Relaxed structures: Sr4BiP2

In Sr4BiP2, one Bi atom in 4 was replaced by Si or Pb. All runs used one cell of 28 atoms, in which the atoms and the lattice relaxed.

Sr4BiP2 (I-42d), relaxed in optPBE-vdW (VASP):
{"group": "I-42d", "cell": {"a": 9.654, "c": 9.527}, "sites": [["Bi", "4a", 0, 0, 0], ["P", "8d", 0.1224, 0.75, 0.625], ["Sr", "16e", 0.0712, 0.673, 0.9319]]}

Sr4BiP2 (I-42d), relaxed in r2SCAN+rVV10 (our DFT code):
{"group": "I-42d", "cell": {"a": 9.565, "c": 9.455}, "sites": [["Bi", "4a", 0, 0, 0], ["P", "8d", 0.1237, 0.75, 0.625], ["Sr", "16e", 0.0727, 0.6724, 0.9331]]}

Sr4BiP2 (I-42d), relaxed in HSE06 (our DFT code):
{"group": "I-42d", "cell": {"a": 9.627, "c": 9.481}, "sites": [["Bi", "4a", 0, 0, 0], ["P", "8d", 0.1215, 0.75, 0.625], ["Sr", "16e", 0.0712, 0.6731, 0.9314]]}

Si substituting for Bi in Sr4BiP2 (I-42d), 1 in 4, relaxed in r2SCAN (our DFT code):
{"group": "P-4", "cell": {"a": 9.578, "c": 9.451}, "sites": [["Bi", "1a", 0, 0, 0], ["Bi", "2g", 0, 0.5, 0.2453], ["P", "4h", 0.1306, 0.7491, 0.6227], ["P", "4h", 0.2523, 0.3804, 0.8707], ["Si", "1d", 0.5, 0.5, 0.5], ["Sr", "4h", 0.0712, 0.6727, 0.9298], ["Sr", "4h", 0.0735, 0.8259, 0.3161], ["Sr", "4h", 0.1774, 0.43, 0.5618], ["Sr", "4h", 0.3284, 0.4275, 0.1829]]}

Si substituting for Bi in Sr4BiP2 (I-42d), 1 in 4, relaxed in PBEsol (our DFT code):
{"group": "P-4", "cell": {"a": 9.44, "c": 9.325}, "sites": [["Bi", "1a", 0, 0, 0], ["Bi", "2g", 0, 0.5, 0.2465], ["P", "4h", 0.1316, 0.7496, 0.6235], ["P", "4h", 0.2518, 0.378, 0.8722], ["Si", "1d", 0.5, 0.5, 0.5], ["Sr", "4h", 0.0731, 0.6719, 0.931], ["Sr", "4h", 0.0751, 0.8271, 0.3162], ["Sr", "4h", 0.1779, 0.4298, 0.5623], ["Sr", "4h", 0.3296, 0.427, 0.1845]]}

Si substituting for Bi in Sr4BiP2 (I-42d), 1 in 4, relaxed in optPBE-vdW (VASP):
{"group": "P-4", "cell": {"a": 9.603, "c": 9.473}, "sites": [["Bi", "1a", 0, 0, 0], ["Bi", "2g", 0, 0.5, 0.2466], ["P", "4h", 0.1305, 0.7496, 0.6234], ["P", "4h", 0.252, 0.3792, 0.8718], ["Si", "1d", 0.5, 0.5, 0.5], ["Sr", "4h", 0.0716, 0.6725, 0.9303], ["Sr", "4h", 0.074, 0.8264, 0.3167], ["Sr", "4h", 0.1787, 0.431, 0.5626], ["Sr", "4h", 0.3287, 0.4278, 0.1837]]}

Si substituting for Bi in Sr4BiP2 (I-42d), 1 in 4, relaxed in r2SCAN+rVV10 (our DFT code):
{"group": "P-4", "cell": {"a": 9.519, "c": 9.408}, "sites": [["Bi", "1a", 0, 0, 0], ["Bi", "2g", 0, 0.5, 0.2458], ["P", "4h", 0.131, 0.749, 0.623], ["P", "4h", 0.2521, 0.3784, 0.8714], ["Si", "1d", 0.5, 0.5, 0.5], ["Sr", "4h", 0.0727, 0.6721, 0.9312], ["Sr", "4h", 0.0746, 0.8267, 0.3154], ["Sr", "4h", 0.1768, 0.4289, 0.5616], ["Sr", "4h", 0.3291, 0.4266, 0.1841]]}

Si substituting for Bi in Sr4BiP2 (I-42d), 1 in 4, relaxed in HSE06 (our DFT code):
{"group": "P-4", "cell": {"a": 9.584, "c": 9.428}, "sites": [["Bi", "1a", 0, 0, 0], ["Bi", "2g", 0, 0.5, 0.2417], ["P", "4h", 0.1348, 0.7481, 0.6212], ["P", "4h", 0.2529, 0.3824, 0.868], ["Si", "1d", 0.5, 0.5, 0.5], ["Sr", "4h", 0.0703, 0.6732, 0.9273], ["Sr", "4h", 0.0726, 0.8241, 0.3155], ["Sr", "4h", 0.1754, 0.429, 0.5603], ["Sr", "4h", 0.3277, 0.4276, 0.1805]]}

Pb substituting for Bi in Sr4BiP2 (I-42d), 1 in 4, relaxed in r2SCAN (our DFT code):
{"group": "P-4", "cell": {"a": 9.638, "c": 9.497}, "sites": [["Bi", "1a", 0, 0, 0], ["Bi", "2g", 0, 0.5, 0.2379], ["P", "4h", 0.1344, 0.7452, 0.6186], ["P", "4h", 0.2551, 0.3849, 0.8622], ["Pb", "1d", 0.5, 0.5, 0.5], ["Sr", "4h", 0.0651, 0.6739, 0.9246], ["Sr", "4h", 0.0687, 0.8219, 0.3135], ["Sr", "4h", 0.1645, 0.4217, 0.5584], ["Sr", "4h", 0.324, 0.4258, 0.1731]]}

Pb substituting for Bi in Sr4BiP2 (I-42d), 1 in 4, relaxed in PBEsol (our DFT code):
{"group": "P-4", "cell": {"a": 9.497, "c": 9.373}, "sites": [["Bi", "1a", 0, 0, 0], ["Bi", "2g", 0, 0.5, 0.2399], ["P", "4h", 0.1351, 0.7455, 0.6199], ["P", "4h", 0.2544, 0.3817, 0.8644], ["Pb", "1d", 0.5, 0.5, 0.5], ["Sr", "4h", 0.0674, 0.6732, 0.9266], ["Sr", "4h", 0.0703, 0.8235, 0.314], ["Sr", "4h", 0.1647, 0.4217, 0.5597], ["Sr", "4h", 0.3253, 0.4248, 0.1749]]}

Pb substituting for Bi in Sr4BiP2 (I-42d), 1 in 4, relaxed in optPBE-vdW (VASP):
{"group": "P-4", "cell": {"a": 9.663, "c": 9.521}, "sites": [["Bi", "1a", 0, 0, 0], ["Bi", "2g", 0, 0.5, 0.2397], ["P", "4h", 0.1333, 0.7457, 0.6198], ["P", "4h", 0.2547, 0.3827, 0.864], ["Pb", "1d", 0.5, 0.5, 0.5], ["Sr", "4h", 0.0656, 0.6739, 0.9257], ["Sr", "4h", 0.0688, 0.8228, 0.3144], ["Sr", "4h", 0.1654, 0.4221, 0.5598], ["Sr", "4h", 0.3245, 0.4256, 0.1741]]}

Pb substituting for Bi in Sr4BiP2 (I-42d), 1 in 4, relaxed in r2SCAN+rVV10 (our DFT code):
{"group": "P-4", "cell": {"a": 9.572, "c": 9.449}, "sites": [["Bi", "1a", 0, 0, 0], ["Bi", "2g", 0, 0.5, 0.2393], ["P", "4h", 0.1353, 0.7453, 0.6194], ["P", "4h", 0.2544, 0.3821, 0.8636], ["Pb", "1d", 0.5, 0.5, 0.5], ["Sr", "4h", 0.0675, 0.6733, 0.9268], ["Sr", "4h", 0.0705, 0.823, 0.3129], ["Sr", "4h", 0.1642, 0.4213, 0.5587], ["Sr", "4h", 0.3248, 0.4248, 0.1748]]}

Pb substituting for Bi in Sr4BiP2 (I-42d), 1 in 4, relaxed in HSE06 (our DFT code):
{"group": "P-4", "cell": {"a": 9.658, "c": 9.48}, "sites": [["Bi", "1a", 0, 0, 0], ["Bi", "2g", 0, 0.5, 0.2316], ["P", "4h", 0.1388, 0.7436, 0.6159], ["P", "4h", 0.2592, 0.3892, 0.8536], ["Pb", "1d", 0.5, 0.5, 0.5], ["Sr", "4h", 0.0598, 0.6747, 0.9188], ["Sr", "4h", 0.0674, 0.819, 0.3127], ["Sr", "4h", 0.1618, 0.4203, 0.5535], ["Sr", "4h", 0.3213, 0.4247, 0.1674]]}
